Relaxed structures: K2Na3Cl5

Films of K2Na3Cl5 with (100) faces were cut to different thicknesses. Each has the bulk's composition, and bare surfaces. Indices refer to the conventional cell of the ordered crystal (I4/mmm). The in-plane lattice was held at the bulk's, and all atoms relaxed.

K2Na3Cl5 (I4/mmm), relaxed in r2SCAN:
{"group": "I4/mmm", "cell": {"a": 4.226, "c": 29.22}, "sites": [["Cl", "2b", 0, 0, 0.5], ["Cl", "4e", 0, 0, 0.0932], ["Cl", "4e", 0, 0, 0.307], ["K", "4e", 0, 0, 0.1974], ["Na", "2a", 0, 0, 0], ["Na", "4e", 0, 0, 0.4058]]}

The (100) surface of K2Na3Cl5 (I4/mmm), 4.2 Å film, relaxed in PBEsol:
20
Lattice="29.1135 0 0 0 4.2035 0 0 0 15.1017" pbc="T T F"
Cl 11.807 2.102 6.309
Cl 17.306 2.102 6.309
K 8.702 2.102 6.418
K 20.412 2.102 6.418
Cl 5.577 2.102 6.661
Na 14.557 2.102 6.696
Cl 23.537 2.102 6.661
Cl 0 2.102 6.809
Na 2.808 2.102 7.166
Na 26.306 2.102 7.166
Na 11.749 0 7.936
Na 17.365 0 7.936
Cl 14.557 0 8.292
Na 0 0 8.406
Cl 8.98 0 8.441
Cl 20.133 0 8.441
K 5.855 0 8.684
K 23.258 0 8.684
Cl 2.75 0 8.792
Cl 26.364 0 8.792

The (100) surface of K2Na3Cl5 (I4/mmm), 4.2 Å film, relaxed in r2SCAN:
20
Lattice="29.2212 0 0 0 4.226 0 0 0 15.1017" pbc="T T F"
Cl 11.864 2.113 6.32
Cl 17.357 2.113 6.32
K 8.73 2.113 6.383
K 20.491 2.113 6.383
Cl 5.586 2.113 6.66
Na 14.611 2.113 6.71
Cl 23.635 2.113 6.66
Cl 0 2.113 6.797
Na 2.814 2.113 7.154
Na 26.407 2.113 7.154
Na 11.796 0 7.948
Na 17.425 0 7.948
Cl 14.611 0 8.305
Na 0 0 8.392
Cl 9.025 0 8.441
Cl 20.196 0 8.441
K 5.88 0 8.719
K 23.341 0 8.719
Cl 2.747 0 8.781
Cl 26.474 0 8.781

The (100) surface of K2Na3Cl5 (I4/mmm), 6.3 Å film, relaxed in PBEsol:
30
Lattice="29.1135 0 0 0 4.2035 0 0 0 17.2034" pbc="T T F"
Cl 5.567 2.102 6.42
Cl 23.547 2.102 6.42
K 8.74 2.102 6.451
K 20.373 2.102 6.451
Cl 0 2.102 6.685
Cl 11.813 2.102 6.672
Cl 17.301 2.102 6.672
Na 2.774 2.102 6.787
Na 14.557 2.102 6.842
Na 26.339 2.102 6.787
Na 0 0 8.602
Cl 2.745 0 8.602
K 5.743 0 8.602
Cl 8.835 0 8.602
Na 11.731 0 8.602
Cl 14.557 0 8.602
Na 17.382 0 8.602
Cl 20.279 0 8.602
K 23.371 0 8.602
Cl 26.368 0 8.602
Na 2.774 2.102 10.417
Na 14.557 2.102 10.361
Na 26.339 2.102 10.417
Cl 0 2.102 10.519
Cl 11.813 2.102 10.531
Cl 17.301 2.102 10.531
Cl 5.567 2.102 10.783
K 8.74 2.102 10.753
K 20.373 2.102 10.753
Cl 23.547 2.102 10.783

The (100) surface of K2Na3Cl5 (I4/mmm), 6.3 Å film, relaxed in r2SCAN:
30
Lattice="29.2212 0 0 0 4.226 0 0 0 17.2034" pbc="T T F"
Cl 5.572 2.113 6.402
K 8.775 2.113 6.416
K 20.447 2.113 6.416
Cl 23.65 2.113 6.402
Cl 0 2.113 6.683
Cl 11.868 2.113 6.668
Cl 17.353 2.113 6.668
Na 2.776 2.113 6.784
Na 14.611 2.113 6.844
Na 26.445 2.113 6.784
Na 0 0 8.602
Cl 2.748 0 8.602
K 5.769 0 8.602
Cl 8.88 0 8.602
Na 11.778 0 8.602
Cl 14.611 0 8.602
Na 17.443 0 8.602
Cl 20.341 0 8.602
K 23.452 0 8.602
Cl 26.473 0 8.602
Na 2.776 2.113 10.419
Na 14.611 2.113 10.359
Na 26.445 2.113 10.419
Cl 0 2.113 10.52
Cl 11.868 2.113 10.535
Cl 17.353 2.113 10.535
Cl 5.572 2.113 10.801
K 8.775 2.113 10.787
K 20.447 2.113 10.787
Cl 23.65 2.113 10.801

The (100) surface of K2Na3Cl5 (I4/mmm), 8.4 Å film, relaxed in PBEsol:
40
Lattice="29.1135 0 0 0 4.2035 0 0 0 19.3051" pbc="T T F"
Cl 5.541 2.102 6.44
K 8.727 2.102 6.364
K 20.387 2.102 6.364
Cl 23.573 2.102 6.44
Cl 11.822 2.102 6.611
Cl 17.292 2.102 6.611
Cl 0 2.102 6.785
Na 14.557 2.102 6.933
Na 2.775 2.102 6.995
Na 26.339 2.102 6.995
Na 11.745 0 8.4
Na 17.368 0 8.4
Cl 8.864 0 8.459
Cl 20.249 0 8.459
Na 0 0 8.566
K 5.76 0 8.554
Cl 14.557 0 8.636
K 23.353 0 8.554
Cl 2.752 0 8.757
Cl 26.362 0 8.757
Cl 11.805 2.102 10.548
Cl 17.309 2.102 10.548
Cl 0 2.102 10.669
Na 14.557 2.102 10.739
Cl 5.693 2.102 10.846
K 8.797 2.102 10.752
K 20.317 2.102 10.752
Cl 23.421 2.102 10.846
Na 2.812 2.102 10.905
Na 26.302 2.102 10.905
Na 11.782 0 12.31
Na 17.331 0 12.31
Na 0 0 12.372
Cl 14.557 0 12.52
Cl 2.735 0 12.694
Cl 26.378 0 12.694
K 5.83 0 12.941
Cl 9.016 0 12.865
Cl 20.098 0 12.865
K 23.283 0 12.941

The (100) surface of K2Na3Cl5 (I4/mmm), 8.4 Å film, relaxed in r2SCAN:
40
Lattice="29.2212 0 0 0 4.226 0 0 0 19.3051" pbc="T T F"
K 8.758 2.113 6.313
K 20.463 2.113 6.313
Cl 5.545 2.113 6.419
Cl 23.677 2.113 6.419
Cl 11.877 2.113 6.607
Cl 17.344 2.113 6.607
Cl 0 2.113 6.789
Na 14.611 2.113 6.93
Na 2.776 2.113 6.992
Na 26.445 2.113 6.992
Cl 8.907 0 8.445
Na 11.792 0 8.401
Na 17.429 0 8.401
Cl 20.314 0 8.445
Na 0 0 8.575
K 5.784 0 8.557
Cl 14.611 0 8.632
K 23.437 0 8.557
Cl 2.755 0 8.757
Cl 26.466 0 8.757
Cl 11.855 2.113 10.548
Cl 17.366 2.113 10.548
Cl 0 2.113 10.673
K 8.826 2.113 10.748
Na 14.611 2.113 10.73
K 20.395 2.113 10.748
Na 2.818 2.113 10.904
Cl 5.703 2.113 10.86
Cl 23.518 2.113 10.86
Na 26.403 2.113 10.904
Na 11.834 0 12.313
Na 17.387 0 12.313
Na 0 0 12.375
Cl 14.611 0 12.516
Cl 2.734 0 12.698
Cl 26.487 0 12.698
Cl 9.066 0 12.886
Cl 20.155 0 12.886
K 5.852 0 12.992
K 23.369 0 12.992
